Crystal record: MgCdZnO3 (P1)

This crystal was modelled from MgCdZnO3 (Cm; itself made from ZnO by substitution) by rearranging the Zn and Cd atoms into a pattern of space group P1.

How was it computed?
VASP relaxed the cell in PBEsol, with PBE PAW potentials (O, Mg, Zn, Cd), a 520 eV cutoff, Gaussian smearing of 0.02 eV. That geometry also served for the hybrid HSE06@PBE (GPAW).

Computing times, on virtual CPUs of a shared server
Method | k-points | One run
PBEsol (VASP) | 4×4×3 | not given
SCAN (VASP) | 4×4×3 | not given
HSE06@PBE (GPAW) | 2×2×2 | 6.9 min on 8 CPUs
One run is the wall time to compute the 24-atom cell from scratch, at fixed geometry with those k-points, plus any analysis of its bands, orbitals and charges, which differs between methods.

What does the calculation predict?
Property | Method and value
Band gap (eV) | PBEsol gives 0.76, HSE06@PBE gives 2.42
Formation energy (eV/atom) | PBEsol gives −1.727
Volume per atom (Å³) | PBEsol gives 13.20
Harmonic-mean electron mass (m_e) | PBEsol gives 0.169

In PBEsol the gap is direct in this ordered cell; the valence edge is mainly O p; the conduction edge is mainly O s and Cd s.

What is known of its stability?
At 0 K, the machine-learned potential SevenNet-l3i5 finds no imaginary vibration at the zone centre.

Where are the atoms?
Triclinic, P1 (No. 1), with a = 6.349 Å, b = 6.769 Å, c = 8.594 Å, α = 112.9°, β = 96.4°, γ = 106.0°
O (0.485, 0.701, 0.609), (0.443, 0.131, 0.592), (0.380, 0.833, 0.972), (0.374, 0.331, 0.984), (0.121, 0.177, 0.258), (0.172, 0.651, 0.257), (0.060, 0.337, 0.641), (0.037, 0.845, 0.678), (0.773, 0.667, 0.923), (0.819, 0.165, 0.941), (0.694, 0.310, 0.305), (0.693, 0.845, 0.313)
Mg (0.228, 0.674, 0.722), (0.216, 0.164, 0.729), (0.558, 0.162, 0.052), (0.540, 0.667, 0.058)
Zn (0.120, 0.327, 0.105), (0.885, 0.168, 0.387), (0.776, 0.843, 0.787), (0.454, 0.832, 0.443)
Cd (0.105, 0.831, 0.105), (0.898, 0.670, 0.394), (0.777, 0.327, 0.770), (0.438, 0.341, 0.455)